Computed properties of LaLuTaAsO8 (Cm)

This crystal was built from La2TaSbO8 (Cm; itself made from LaTaO4 by substitution) by replacing Sb by As, then replacing 50% of the La by Lu in an ordered pattern.

Method
The geometry is from PBEsol (VASP, 520 eV cutoff) under symmetry constraints. Single-point runs followed with the hybrid PBE0@PBE (GPAW). Values from the machine-learned potential MACE-MPA-0 follow a separate relaxation.

Computing times, on virtual CPUs of a shared server
Method | k-points | One run
PBEsol (VASP) | 7×7×5 | not given
r2SCAN (VASP) | 7×7×5 | not given
PBE0@PBE (GPAW) | 4×4×3 | 10 min on 8 CPUs
MACE-MPA-0 | n/a | under 1 s on 1 CPU
One run is the wall time to compute the 12-atom cell from scratch, at fixed geometry with those k-points, plus any analysis of its bands, orbitals and charges, which differs between methods.

A machine-learned potential finds that this structure, once disturbed, distorts and gains at least 18 meV per atom.

Structure
data_LaLuTaAsO8
_symmetry_space_group_name_H-M 'Cm'
_symmetry_Int_Tables_number 8
_cell_length_a 14.571
_cell_length_b 3.848
_cell_length_c 5.303
_cell_angle_alpha 90
_cell_angle_beta 91.63
_cell_angle_gamma 90
loop_
_atom_site_label
_atom_site_fract_x
_atom_site_fract_y
_atom_site_fract_z
O1 0.0928 0 0.2393
O2 0.9005 0 0.7542
O3 0.5088 0 0.9622
O4 0.4665 0 0.458
O5 0.3029 0 0.5628
O6 0.7001 0 0.0782
O7 0.3309 0 0.0268
O8 0.6541 0 0.5993
As1 0.41 0 0.7662
Lu1 0.1924 0 0.8381
La1 0.8519 0 0.2959
Ta1 0.5891 0 0.2859

Properties
Method | Band gap (eV) | Formation energy (eV/atom) | Volume per atom (Å³) | Bulk modulus (GPa)
PBEsol | 2.55 | −2.764 | 12.39 | n/a
PBE0@PBE | 5.10 | n/a | n/a | n/a
MACE-MPA-0 | n/a | −2.859 | 12.79 | 157

In PBEsol the gap is indirect; the valence edge is mainly O p; the conduction edge is mainly O p and As s.

Stability
At 0 K, MACE-MPA-0 finds no imaginary vibration in a supercell of 24 atoms.